Relaxed structures: MnTiO3

In MnTiO3, a fraction x of the Mn atoms was replaced by Ni. Every composition used one cell of 10 atoms with 2 of these sites, and the atoms and the lattice relaxed.

MnTiO3 (R3c), spin-polarized, not the ground state, relaxed in PBE (our DFT code):
{"group": "R3c", "cell": {"a": 5.207, "c": 13.967}, "sites": [["Mn", "6a", 0, 0, 0.2804], ["O", "18b", 0.0498, 0.3417, 0.0617], ["Ti", "6a", 0, 0, 0.0007]]}

MnTiO3 (R3c), spin-polarized, not the ground state, relaxed in PBEsol+U (SIESTA):
{"group": "R3c", "cell": {"a": 5.236, "c": 13.632}, "sites": [["Mn", "6a", 0, 0, 0.2261], ["O", "18b", 0.0104, 0.3943, 0.2684], ["Ti", "6a", 0, 0, 0.0025]]}

MnNiTi2O6 (R3), spin-polarized, not the ground state, relaxed in PBE (our DFT code):
{"group": "R3", "cell": {"a": 5.124, "c": 13.998}, "sites": [["Mn", "3a", 0, 0, 0.7191], ["Ni", "3a", 0, 0, 0.2064], ["O", "9b", 0.0083, 0.3678, 0.2725], ["O", "9b", 0.0122, 0.6302, 0.7742], ["Ti", "3a", 0, 0, 0.5037], ["Ti", "3a", 0, 0, 0.9979]]}

MnNiTi2O6 (R3), spin-polarized, not the ground state, relaxed in PBEsol+U (SIESTA):
{"group": "R3", "cell": {"a": 5.144, "c": 13.743}, "sites": [["Mn", "3a", 0, 0, 0.7248], ["Ni", "3a", 0, 0, 0.2093], ["O", "9b", 0.0104, 0.373, 0.2702], ["O", "9b", 0.0152, 0.622, 0.7722], ["Ti", "3a", 0, 0, 0.0001], ["Ti", "3a", 0, 0, 0.5057]]}

NiTiO3 (R3c), spin-polarized, not the ground state, relaxed in PBE (our DFT code):
{"group": "R3c", "cell": {"a": 5.035, "c": 13.972}, "sites": [["Ni", "6a", 0, 0, 0.2075], ["O", "18b", 0.0118, 0.3663, 0.2746], ["Ti", "6a", 0, 0, 0.0024]]}
